Relaxed structures: PdAuSn8

A uniaxial stress strained PdAuSn8 along [010]. Positive strain is tensile. Indices refer to the conventional cell of the ordered crystal (C222). The atoms and the rest of the lattice relaxed, so that the only stress is the imposed one.

PdAuSn8 (C222), relaxed in LDA (VASP):
{"group": "C222", "cell": {"a": 6.404, "b": 11.441, "c": 6.439}, "sites": [["Au", "2a", 0, 0, 0], ["Pd", "2c", 0, 0.5, 0.5], ["Sn", "8l", 0.158, 0.3706, 0.1736], ["Sn", "8l", 0.1696, 0.1271, 0.6621]]}

PdAuSn8 (C222), -3% uniaxial strain along [010], relaxed in LDA (VASP):
{"group": "C222", "cell": {"a": 6.491, "b": 11.099, "c": 6.479}, "sites": [["Au", "2a", 0, 0, 0], ["Pd", "2c", 0, 0.5, 0.5], ["Sn", "8l", 0.1542, 0.371, 0.1716], ["Sn", "8l", 0.1666, 0.1259, 0.6602]]}

PdAuSn8 (C222), -1.5% uniaxial strain along [010], relaxed in LDA (VASP):
{"group": "C222", "cell": {"a": 6.444, "b": 11.271, "c": 6.461}, "sites": [["Au", "2a", 0, 0, 0], ["Pd", "2c", 0, 0.5, 0.5], ["Sn", "8l", 0.1561, 0.3709, 0.1725], ["Sn", "8l", 0.168, 0.1264, 0.661]]}

PdAuSn8 (C222), +1.5% uniaxial strain along [010], relaxed in LDA (VASP):
{"group": "C222", "cell": {"a": 6.373, "b": 11.614, "c": 6.404}, "sites": [["Au", "2a", 0, 0, 0], ["Pd", "2c", 0, 0.5, 0.5], ["Sn", "8l", 0.1606, 0.3699, 0.175], ["Sn", "8l", 0.1719, 0.1279, 0.6637]]}

PdAuSn8 (C222), +3% uniaxial strain along [010], relaxed in LDA (VASP):
{"group": "C222", "cell": {"a": 6.35, "b": 11.786, "c": 6.368}, "sites": [["Au", "2a", 0, 0, 0], ["Pd", "2c", 0, 0.5, 0.5], ["Sn", "8l", 0.163, 0.3694, 0.1762], ["Sn", "8l", 0.1741, 0.1287, 0.6651]]}

PdAuSn8 (C222), +3% uniaxial strain along [010], other dimensions held, relaxed in LDA (VASP):
{"group": "C222", "cell": {"a": 6.403, "b": 11.786, "c": 6.439}, "sites": [["Au", "2a", 0, 0, 0], ["Pd", "2c", 0, 0.5, 0.5], ["Sn", "8l", 0.1628, 0.3705, 0.176], ["Sn", "8l", 0.1741, 0.1276, 0.6646]]}
